Computed properties of Cs2CrClBr5 (I4mm)

This crystal was derived from Cs2TiClBr5 (I4mm) by replacing Ti by Cr.

We optimised the atoms and lattice with plane-wave r2SCAN in VASP, keeping the symmetry. For comparison we relaxed it with PBEsol (VASP) and the machine-learned potential PET-OMat-S.

Computing times, on virtual CPUs of a shared Intel Xeon server
Method | k-points | One run
r2SCAN (VASP) | 6×6×6 | 6 min on 8 CPUs
PBEsol (VASP) | 6×6×6 | 3.5 min on 4 CPUs
LAK (VASP) | 6×6×6 | 12 min on 4 CPUs
PET-OMat-S | n/a | under 1 s on 1 CPU
One run is the wall time to compute the 9-atom cell from scratch, at fixed geometry with those k-points, plus any analysis of its bands, orbitals and charges, which differs between methods.

r2SCAN tends to overstate a metal's moments. r2SCAN often misses the gap of magnetic compounds like this one. The formation energy's elemental references include the Br2 molecule. The density of states is a broadened average over interpolated bands, and can be 20% or more from the value at the Fermi level itself. Bulk Cs2CrClBr5 was computed with parallel spins. At its relaxed geometry under PBEsol, one antiparallel start ends about 25 meV per magnetic atom higher, and no other order was tried. That test may not hold for r2SCAN, which finds much larger moments.

{"space_group": "I4mm (No. 107)", "abc_angstrom": [7.223, 7.223, 11.473], "angles": [90, 90, 90], "sites": [["Cl", "2a", 0, 0, 0.0437], ["Cr", "2a", 0, 0, 0.2472], ["Br", "2a", 0, 0, 0.4674], ["Br", "8c", 0.2442, 0.2442, 0.2502], ["Cs", "4b", 0, 0.5, 0.0013]]}

Property | r2SCAN | PBEsol | PET-OMat-S
Formation energy (eV/atom) | −1.548 | −1.347 | −1.381
Spin moment per atom (μB) | 0.23 | 0.23 | n/a
Volume per atom (Å³) | 33.26 | 31.58 | 35.89
Bulk modulus (GPa) | n/a | n/a | 8
Density of states at E_F (states/eV per atom) | 0.95 | 1.03 | n/a

It has no band gap in r2SCAN, and the states at the Fermi level are mainly Br p and Cr d. The hybrid HSE06 in the program VASP has no result, as it failed a test of convergence.

At 0 K, PET-OMat-S finds no imaginary vibration in a supercell of 72 atoms.